Hf5Rh4Cu (P4/mmm)

The starting structure is a calculated one from the Alexandria database (agm003642988).

Method
Our DFT code relaxed the cell in r2SCAN, with our DFT code's soft PAW datasets, plane waves to 500 eV, Gaussian smearing of 0.1 eV. That geometry also served for the hybrid HSE06 (our DFT code). A copy was also relaxed with PBEsol (our DFT code).

Computing times, on virtual CPUs of a shared Intel Xeon server
Method | k-points | One run
r2SCAN (our DFT code) | 11×11×2 | 2.6 min on 1 CPU
r2SCAN (VASP) | 11×11×2 | not given
PBEsol (our DFT code) | 11×11×2 | 1.7 min on 1 CPU
HSE06 (our DFT code) | 10×10×2 | 84 s on 8 CPUs
HISS (our DFT code) | 10×10×2 | 72 s on 8 CPUs
One run is the wall time to compute the 10-atom cell from scratch, at fixed geometry with those k-points, plus any analysis of its bands, orbitals and charges, which differs between methods.

HSE06 tends to make a metal's bands too wide and its moments too large, so a GGA is often nearer to measurement. The density of states is a broadened average over interpolated bands, and can be 20% or more from the value at the Fermi level itself.

Structure
The crystal is tetragonal (P4/mmm). Its primitive cell in JSON:
{"lattice_angstrom": [[3.2843, 0.0, 0.0], [0.0, 3.2843, 0.0], [0.0, 0.0, 15.8643]], "species": ["Cu", "Rh", "Rh", "Rh", "Rh", "Hf", "Hf", "Hf", "Hf", "Hf"], "fractional": [[0.5, 0.5, 0.5], [0.5, 0.5, 0.0993], [0.5, 0.5, 0.9007], [0.5, 0.5, 0.299], [0.5, 0.5, 0.701], [0.0, 0.0, 0.0], [0.0, 0.0, 0.2007], [0.0, 0.0, 0.7993], [0.0, 0.0, 0.4009], [0.0, 0.0, 0.5991]]}

Stability
At 0 K, the machine-learned potential PET-MAD-S 1.6 finds it unstable, with imaginary vibration in a supercell of 40 atoms (down to 25i cm⁻¹).

Properties
Property | Method and value
Formation energy (eV/atom) | r2SCAN gives −0.738, PBEsol gives −0.693
Volume per atom (Å³) | r2SCAN gives 17.11, PBEsol gives 16.79
Bulk modulus (GPa) | PBEsol gives 181
Density of states at E_F (states/eV per atom) | r2SCAN gives 0.72, HSE06 gives 0.55, PBEsol gives 0.78
Highest phonon at Γ (cm⁻¹) | PBEsol gives 166

It has no band gap in r2SCAN, and the states at the Fermi level are mainly Hf d and Rh d. It has none in HSE06 or HISS either.